Relaxed structures: BaRuO3

In BaRuO3, one O atom in 18 (site 1 of 2) was replaced by H or As. All runs used one cell of 30 atoms, in which the atoms and the lattice relaxed.

BaRuO3 (R-3m), relaxed in PBEsol:
{"group": "R-3m", "cell": {"a": 5.689, "c": 21.516}, "sites": [["Ba", "3a", 0, 0, 0], ["Ba", "6c", 0, 0, 0.2188], ["O", "9e", 0, 0.5, 0], ["O", "18h", 0.0199, 0.5099, 0.2254], ["Ru", "3b", 0, 0, 0.5], ["Ru", "6c", 0, 0, 0.383]]}

BaRuO3 (R-3m), relaxed in HISS:
{"group": "R-3m", "cell": {"a": 5.727, "c": 21.151}, "sites": [["Ba", "3a", 0, 0, 0], ["Ba", "6c", 0, 0, 0.2162], ["O", "9e", 0, 0.5, 0], ["O", "18h", 0.0231, 0.5115, 0.2262], ["Ru", "3b", 0, 0, 0.5], ["Ru", "6c", 0, 0, 0.3824]]}

H substituting for O (site 1 of 2) in BaRuO3 (R-3m), 1 in 18, relaxed in PBEsol:
{"group": "C2/m", "cell": {"a": 9.773, "b": 5.723, "c": 14.768, "beta": 105.31}, "sites": [["Ba", "2a", 0, 0, 0], ["Ba", "2d", 0, 0.5, 0.5], ["Ba", "4i", 0.1025, 0, 0.33], ["Ba", "4i", 0.1186, 0.5, 0.8233], ["H", "2b", 0, 0.5, 0], ["O", "2c", 0, 0, 0.5], ["O", "4e", 0.25, 0.25, 0], ["O", "4f", 0.25, 0.25, 0.5], ["O", "4i", 0.1115, 0.5, 0.3346], ["O", "4i", 0.1279, 0, 0.8331], ["O", "8j", 0.129, 0.2693, 0.1554], ["O", "8j", 0.152, 0.2376, 0.6622], ["Ru", "4i", 0.1847, 0.5, 0.0703], ["Ru", "4i", 0.1968, 0, 0.5761], ["Ru", "4i", 0.239, 0.5, 0.248]]}

H substituting for O (site 1 of 2) in BaRuO3 (R-3m), 1 in 18, relaxed in r2SCAN:
{"group": "C2/m", "cell": {"a": 9.887, "b": 5.783, "c": 14.791, "beta": 105.1}, "sites": [["Ba", "2a", 0, 0, 0], ["Ba", "2d", 0, 0.5, 0.5], ["Ba", "4i", 0.1032, 0, 0.3287], ["Ba", "4i", 0.118, 0.5, 0.8228], ["H", "2b", 0, 0.5, 0], ["O", "2c", 0, 0, 0.5], ["O", "4e", 0.25, 0.25, 0], ["O", "4f", 0.25, 0.25, 0.5], ["O", "4i", 0.1139, 0.5, 0.3353], ["O", "4i", 0.1282, 0, 0.8338], ["O", "8j", 0.1301, 0.2706, 0.1564], ["O", "8j", 0.1512, 0.2358, 0.6624], ["Ru", "4i", 0.1852, 0.5, 0.071], ["Ru", "4i", 0.196, 0, 0.5759], ["Ru", "4i", 0.2403, 0.5, 0.2483]]}

H substituting for O (site 1 of 2) in BaRuO3 (R-3m), 1 in 18, relaxed in HSE06:
{"group": "C2/m", "cell": {"a": 9.935, "b": 5.745, "c": 14.681, "beta": 105.27}, "sites": [["Ba", "2a", 0, 0, 0], ["Ba", "2d", 0, 0.5, 0.5], ["Ba", "4i", 0.1042, 0, 0.3272], ["Ba", "4i", 0.1153, 0.5, 0.8228], ["H", "2b", 0, 0.5, 0], ["O", "2c", 0, 0, 0.5], ["O", "4e", 0.25, 0.25, 0], ["O", "4f", 0.25, 0.25, 0.5], ["O", "4i", 0.1191, 0.5, 0.336], ["O", "4i", 0.1246, 0, 0.8347], ["O", "8j", 0.1283, 0.2734, 0.1558], ["O", "8j", 0.1502, 0.2317, 0.6623], ["Ru", "4i", 0.187, 0.5, 0.0729], ["Ru", "4i", 0.194, 0, 0.5743], ["Ru", "4i", 0.2419, 0.5, 0.246]]}

H substituting for O (site 1 of 2) in BaRuO3 (R-3m), 1 in 18, relaxed in HISS:
{"group": "C2/m", "cell": {"a": 9.802, "b": 5.797, "c": 14.763, "beta": 105.78}, "sites": [["Ba", "2a", 0, 0, 0], ["Ba", "2d", 0, 0.5, 0.5], ["Ba", "4i", 0.105, 0, 0.3325], ["Ba", "4i", 0.1138, 0.5, 0.8213], ["H", "2b", 0, 0.5, 0], ["O", "2c", 0, 0, 0.5], ["O", "4e", 0.25, 0.25, 0], ["O", "4f", 0.25, 0.25, 0.5], ["O", "4i", 0.1163, 0.5, 0.3377], ["O", "4i", 0.125, 0, 0.8304], ["O", "8j", 0.1348, 0.2818, 0.1545], ["O", "8j", 0.156, 0.244, 0.6609], ["Ru", "4i", 0.1854, 0.5, 0.0711], ["Ru", "4i", 0.1964, 0, 0.5781], ["Ru", "4i", 0.2464, 0.5, 0.2535]]}

As substituting for O (site 1 of 2) in BaRuO3 (R-3m), 1 in 18, relaxed in PBEsol:
30
Lattice="-5.7312 0.0007 0.0025 2.8661 -5.0576 0.0197 2.8597 -1.7459 14.7122" pbc="T T T"
O -1.4 -2.829 0.356
O 1.358 -2.833 0.359
Ba 2.842 -5.075 0.606
Ru -2.886 -1.871 1.242
O -4.201 -1.002 2.514
O -1.569 -1.001 2.512
O -2.884 -3.442 2.74
Ba -0.019 -3.449 2.759
Ru -2.883 -1.758 3.798
Ba 2.85 -5.097 4.932
O -0.016 -5.221 5.06
O -1.524 -2.471 5.068
O 1.492 -2.471 5.07
Ru -2.879 -1.708 6.304
Ba -0.014 -3.381 7.294
O 2.854 -3.428 7.295
O -1.441 -0.889 7.382
O 1.419 -0.889 7.386
Ru 2.853 -5.055 8.441
O -1.511 -4.207 9.581
O 1.483 -4.208 9.574
O -0.014 -1.472 9.728
Ba -2.879 -1.632 9.776
Ru 2.85 -4.848 10.95
Ba -0.014 -3.389 11.523
O 2.845 -3.243 11.995
O 1.579 -5.521 12.227
O 4.113 -5.519 12.235
Ru 2.841 -4.972 13.717
As -0.033 -2.164 14.2

As substituting for O (site 1 of 2) in BaRuO3 (R-3m), 1 in 18, relaxed in r2SCAN (doubtful: this method may have relaxed the cell to another structure than the given one):
30
Lattice="-5.7996 -0.008 -0.015 2.8928 -5.08 0.1111 2.9363 -1.9897 15.0739" pbc="T T T"
O -1.394 -3.14 0.497
O 1.406 -3.094 0.469
Ba 0.026 -0.258 0.725
Ru -2.894 -2.1 1.323
O -4.199 -1.219 2.615
O -1.593 -1.229 2.62
O -2.908 -3.598 2.884
Ba -0.002 -3.633 2.961
Ru -2.903 -1.918 3.961
O -0.008 -5.339 5.243
Ba 2.887 -5.229 5.183
O -1.526 -2.605 5.239
O 1.508 -2.597 5.24
Ru -2.914 -1.792 6.423
O -2.927 -3.47 7.519
Ba -0.016 -3.452 7.473
O 1.428 -6.009 7.621
O 4.317 -6.005 7.614
Ru 2.878 -5.105 8.688
O -1.545 -4.293 9.816
O 1.511 -4.29 9.849
Ba -2.919 -1.638 9.841
O -0.009 -1.473 9.917
Ru 2.896 -4.84 11.274
Ba -0.024 -3.31 11.703
O 2.905 -3.134 12.011
O 4.105 -5.507 12.625
O 1.738 -5.508 12.67
Ru 2.94 -5.515 14.239
As 0.092 -2.68 14.594

As substituting for O (site 1 of 2) in BaRuO3 (R-3m), 1 in 18, relaxed in HSE06 (doubtful: this method may have relaxed the cell to another structure than the given one):
30
Lattice="-5.8331 0.102 0.0911 3.0062 -5.1244 0.016 2.714 -1.9193 14.8305" pbc="T T T"
O -1.516 -2.76 0.199
O 1.292 -3.154 0.485
Ba -0.231 -0.124 0.752
Ru -3.008 -1.928 1.288
O -4.252 -1.117 2.62
O -1.697 -1.07 2.576
O -2.852 -3.453 2.821
Ba -0.003 -3.568 2.933
Ru -2.915 -1.813 3.945
O -0.036 -5.317 5.149
Ba 3.015 -5.235 5.085
O 1.565 -2.561 5.141
O -1.501 -2.54 5.161
Ru -2.886 -1.714 6.369
O 1.564 -6.019 7.406
O -2.805 -3.384 7.446
Ba 0.007 -3.425 7.366
O -1.377 -5.964 7.557
Ru 2.941 -5.139 8.569
O 1.479 -4.33 9.608
Ba -2.967 -1.576 9.746
O -1.509 -4.299 9.824
O -0.101 -1.432 9.919
Ru 2.836 -4.85 11.017
Ba 0.011 -3.355 11.649
O 2.675 -3.225 11.823
O 1.522 -5.529 12.251
O 3.942 -5.414 12.541
Ru 2.625 -5.308 13.962
As -0.687 -2.405 14.376
